Relaxed structures: AgPS3

In AgPS3, every Ag atom was replaced by Li, Na, K or In. Each began in the structure of AgPS3, and the atoms and the lattice relaxed within its symmetry.

AgPS3 (C2/m), relaxed in PBE (GPAW):
{"group": "C2/m", "cell": {"a": 10.96, "b": 7.298, "c": 7.753, "beta": 125.22}, "sites": [["Ag", "4g", 0, 0.2517, 0], ["P", "4i", 0.1436, 0.5, 0.707], ["S", "4h", 0, 0.2852, 0.5], ["S", "4i", 0.1659, 0, 0.2776], ["S", "4i", 0.1666, 0.5, 0.9859]]}

LiPS3 (C2/m), relaxed in PBE (GPAW):
{"group": "C2/m", "cell": {"a": 11.316, "b": 7.182, "c": 6.748, "beta": 126.22}, "sites": [["Li", "4g", 0, 0.2582, 0], ["P", "4i", 0.1513, 0.5, 0.7271], ["S", "4h", 0, 0.2812, 0.5], ["S", "4i", 0.1773, 0, 0.287], ["S", "4i", 0.1908, 0.5, 0.0602]]}

NaPS3 (C2/m), relaxed in PBE (GPAW):
{"group": "C2/m", "cell": {"a": 11.492, "b": 8.048, "c": 6.688, "beta": 125.49}, "sites": [["Na", "4g", 0, 0.2577, 0], ["P", "4i", 0.1532, 0.5, 0.5905], ["S", "4h", 0, 0.3046, 0.5], ["S", "4i", 0.1909, 0, 0.0511], ["S", "4i", 0.2078, 0.5, 0.355]]}

InPS3 (C2/m), held on the lattice of AgPS3, relaxed in PBE (GPAW):
{"group": "C2/m", "cell": {"a": 10.96, "b": 7.298, "c": 7.753, "beta": 125.22}, "sites": [["In", "4g", 0, 0.2597, 0], ["P", "4i", 0.1639, 0.5, 0.6572], ["S", "4h", 0, 0.2868, 0.5], ["S", "4i", 0.1878, 0, 0.4124], ["S", "4i", 0.239, 0, 0.0302]]}
